EuCaMgPAs (Cmc21)

This crystal was derived from SrCaMgPAs (Cmc21) by replacing Sr by Eu.

PBEsol: plane-wave DFT (VASP), gave the structure
MACE-MPA-0: machine-learned potential, relaxed for itself
r2SCAN: meta-GGA DFT (VASP), at the PBEsol geometry

Computing times, on virtual CPUs of a shared Intel Xeon server
Method | k-points | One run
PBEsol (VASP) | 8×5×8 | 19 min on 16 CPUs
r2SCAN (VASP) | 8×5×8 | 11 min on 12 CPUs
HSE06 (VASP) | 4×3×4 | 45 min on 16 CPUs
MACE-MPA-0 | n/a | under 1 s on 1 CPU
One run is the wall time to compute the 10-atom cell from scratch, at fixed geometry with those k-points, plus any analysis of its bands, orbitals and charges, which differs between methods.

The formation energy's elemental references include orthorhombic P. PBEsol: Without U the 4f levels lie too near the Fermi level. r2SCAN: Without U the 4f levels lie too near the Fermi level. The density of states is a broadened average over interpolated bands, and can be 20% or more from the value at the Fermi level itself. The spins were started parallel, and another order may lie lower.

data_EuCaMgPAs
_symmetry_space_group_name_H-M 'Cmc21'
_symmetry_Int_Tables_number 36
_cell_length_a 4.231
_cell_length_b 15.969
_cell_length_c 7.172
_cell_angle_alpha 90
_cell_angle_beta 90
_cell_angle_gamma 90
loop_
_atom_site_label
_atom_site_fract_x
_atom_site_fract_y
_atom_site_fract_z
Mg1 0 0.5985 0.3207
P1 0 0.1754 0.4128
Ca1 0 0.037 0.6599
As1 0 0.437 0.453
Eu1 0 0.2053 0.0088

Property | PBEsol | MACE-MPA-0 | r2SCAN
Formation energy (eV/atom) | −1.103 | −1.082 | n/a
Spin moment per atom (μB) | 1.40 | n/a | 1.40
Volume per atom (Å³) | 24.23 | 25.20 | n/a
Bulk modulus (GPa) | n/a | 47 | n/a
Density of states within 0.4 eV of E_F (states/eV per atom) | 1.59 | n/a | 1.43

It has no band gap in PBEsol, and the states at the Fermi level are mainly Eu f.

At 0 K, MACE-MPA-0 finds no imaginary vibration in a supercell of 20 atoms.